Relaxed structures: GeSi2

In GeSi2, every Ge atom was replaced by C or Sn. Each began in the structure of GeSi2, and the atoms and the lattice relaxed within its symmetry.

GeSi2 (Imm2), relaxed in r2SCAN (our DFT code):
{"group": "Imm2", "cell": {"a": 3.897, "b": 11.688, "c": 5.51}, "sites": [["Ge", "4d", 0, 0.1663, 0.5001], ["Si", "2a", 0, 0, 0.2436], ["Si", "2b", 0, 0.5, 0.5], ["Si", "4d", 0, 0.3356, 0.2531]]}

GeSi2 (Imm2), relaxed in LDA (CP2K):
{"group": "Imm2", "cell": {"a": 3.854, "b": 11.56, "c": 5.449}, "sites": [["Ge", "4d", 0, 0.3337, 0.4999], ["Si", "2a", 0, 0, 0.5001], ["Si", "2b", 0, 0.5, 0.7559], ["Si", "4d", 0, 0.1646, 0.7471]]}

CSi2 (Imm2), relaxed in r2SCAN (our DFT code):
{"group": "Imm2", "cell": {"a": 3.208, "b": 10.089, "c": 4.786}, "sites": [["C", "4d", 0, 0.3262, 0.4966], ["Si", "2a", 0, 0, 0.4895], ["Si", "2b", 0, 0.5, 0.3269], ["Si", "4d", 0, 0.189, 0.2202]]}

CSi2 (Imm2), relaxed in LDA (CP2K):
{"group": "Imm2", "cell": {"a": 3.167, "b": 9.993, "c": 4.745}, "sites": [["C", "4d", 0, 0.1739, 0.4966], ["Si", "2a", 0, 0, 0.329], ["Si", "2b", 0, 0.5, 0.4886], ["Si", "4d", 0, 0.3105, 0.2196]]}

SnSi2 (Imm2), relaxed in r2SCAN (our DFT code):
{"group": "Imm2", "cell": {"a": 4.106, "b": 12.328, "c": 5.833}, "sites": [["Si", "2a", 0, 0, 0.4991], ["Si", "2b", 0, 0.5, 0.2189], ["Si", "4d", 0, 0.1559, 0.2662], ["Sn", "4d", 0, 0.3357, 0.4998]]}

SnSi2 (Imm2), relaxed in LDA (CP2K):
{"group": "Imm2", "cell": {"a": 4.051, "b": 12.152, "c": 5.742}, "sites": [["Si", "2a", 0, 0, 0.5005], ["Si", "2b", 0, 0.5, 0.7794], ["Si", "4d", 0, 0.1566, 0.7349], ["Sn", "4d", 0, 0.3356, 0.5001]]}

SnSi2 (Imm2), held on the lattice of GeSi2, relaxed in r2SCAN (our DFT code):
{"group": "Imm2", "cell": {"a": 3.899, "b": 11.688, "c": 5.508}, "sites": [["Si", "2a", 0, 0, 0.5031], ["Si", "2b", 0, 0.5, 0.217], ["Si", "4d", 0, 0.1554, 0.2669], ["Sn", "4d", 0, 0.3357, 0.4981]]}

SnSi2 (Imm2), held on the lattice of GeSi2, relaxed in LDA (CP2K):
{"group": "Imm2", "cell": {"a": 3.856, "b": 11.56, "c": 5.447}, "sites": [["Si", "2a", 0, 0, 0.5029], ["Si", "2b", 0, 0.5, 0.2188], ["Si", "4d", 0, 0.1562, 0.2658], ["Sn", "4d", 0, 0.3357, 0.4984]]}
